Relaxed structures: HfZr2Se2Te4

In HfZr2Se2Te4, a fraction x of the Se atoms was replaced by S. Every composition used one cell of 9 atoms with 2 of these sites, and the atoms and the lattice relaxed.

HfZr2Se2Te4 (Cm), relaxed in rev-vdW-DF2 (VASP):
{"group": "Cm", "cell": {"a": 20.119, "b": 3.87, "c": 6.58, "beta": 90.26}, "sites": [["Hf", "2a", 0.0026, 0, 0.9922], ["Se", "2a", 0.1107, 0, 0.7579], ["Se", "2a", 0.276, 0.5, 0.752], ["Te", "2a", 0.0566, 0.5, 0.2715], ["Te", "2a", 0.2221, 0, 0.2736], ["Te", "2a", 0.3894, 0.5, 0.2632], ["Te", "2a", 0.4451, 0, 0.721], ["Zr", "2a", 0.1672, 0.5, 0.9838], ["Zr", "2a", 0.3304, 0, 0.9848]]}

HfZr2Se2Te4 (Cm), relaxed in optPBE-vdW (VASP):
{"group": "Cm", "cell": {"a": 20.461, "b": 3.938, "c": 6.795, "beta": 90.36}, "sites": [["Hf", "2a", 0.0025, 0, 0.9914], ["Se", "2a", 0.1109, 0, 0.7685], ["Se", "2a", 0.2757, 0.5, 0.7627], ["Te", "2a", 0.0563, 0.5, 0.2613], ["Te", "2a", 0.2224, 0, 0.2641], ["Te", "2a", 0.3896, 0.5, 0.2531], ["Te", "2a", 0.4449, 0, 0.7293], ["Zr", "2a", 0.1672, 0.5, 0.9851], ["Zr", "2a", 0.3305, 0, 0.9846]]}

HfZr2SeSTe4 (Cm), relaxed in rev-vdW-DF2 (VASP):
{"group": "Cm", "cell": {"a": 20.02, "b": 3.852, "c": 6.574, "beta": 90.54}, "sites": [["Hf", "2a", 0.0024, 0, 0.9883], ["S", "2a", 0.2755, 0.5, 0.7764], ["Se", "2a", 0.1114, 0, 0.7555], ["Te", "2a", 0.057, 0.5, 0.2688], ["Te", "2a", 0.223, 0, 0.2761], ["Te", "2a", 0.3894, 0.5, 0.259], ["Te", "2a", 0.444, 0, 0.7161], ["Zr", "2a", 0.1686, 0.5, 0.9822], ["Zr", "2a", 0.3288, 0, 0.9776]]}

HfZr2SeSTe4 (Cm), relaxed in optPBE-vdW (VASP):
{"group": "Cm", "cell": {"a": 20.347, "b": 3.917, "c": 6.784, "beta": 90.59}, "sites": [["Hf", "2a", 0.0023, 0, 0.9871], ["S", "2a", 0.2755, 0.5, 0.7871], ["Se", "2a", 0.1117, 0, 0.7652], ["Te", "2a", 0.0566, 0.5, 0.2582], ["Te", "2a", 0.223, 0, 0.267], ["Te", "2a", 0.3899, 0.5, 0.2497], ["Te", "2a", 0.4436, 0, 0.7239], ["Zr", "2a", 0.1686, 0.5, 0.9832], ["Zr", "2a", 0.3288, 0, 0.9785]]}

HfZr2S2Te4 (Cm), relaxed in rev-vdW-DF2 (VASP):
{"group": "Cm", "cell": {"a": 19.917, "b": 3.835, "c": 6.558, "beta": 90.93}, "sites": [["Hf", "2a", 0.0042, 0, 0.9862], ["S", "2a", 0.1106, 0, 0.7792], ["S", "2a", 0.274, 0.5, 0.7711], ["Te", "2a", 0.0579, 0.5, 0.2721], ["Te", "2a", 0.2233, 0, 0.2726], ["Te", "2a", 0.39, 0.5, 0.2557], ["Te", "2a", 0.4446, 0, 0.7134], ["Zr", "2a", 0.1668, 0.5, 0.9761], ["Zr", "2a", 0.3286, 0, 0.9735]]}

HfZr2S2Te4 (Cm), relaxed in optPBE-vdW (VASP):
{"group": "Cm", "cell": {"a": 20.227, "b": 3.898, "c": 6.768, "beta": 91.04}, "sites": [["Hf", "2a", 0.0041, 0, 0.9846], ["S", "2a", 0.1111, 0, 0.7893], ["S", "2a", 0.2736, 0.5, 0.7815], ["Te", "2a", 0.0574, 0.5, 0.2617], ["Te", "2a", 0.2236, 0, 0.2642], ["Te", "2a", 0.3905, 0.5, 0.246], ["Te", "2a", 0.4443, 0, 0.7206], ["Zr", "2a", 0.1668, 0.5, 0.9783], ["Zr", "2a", 0.3286, 0, 0.9738]]}
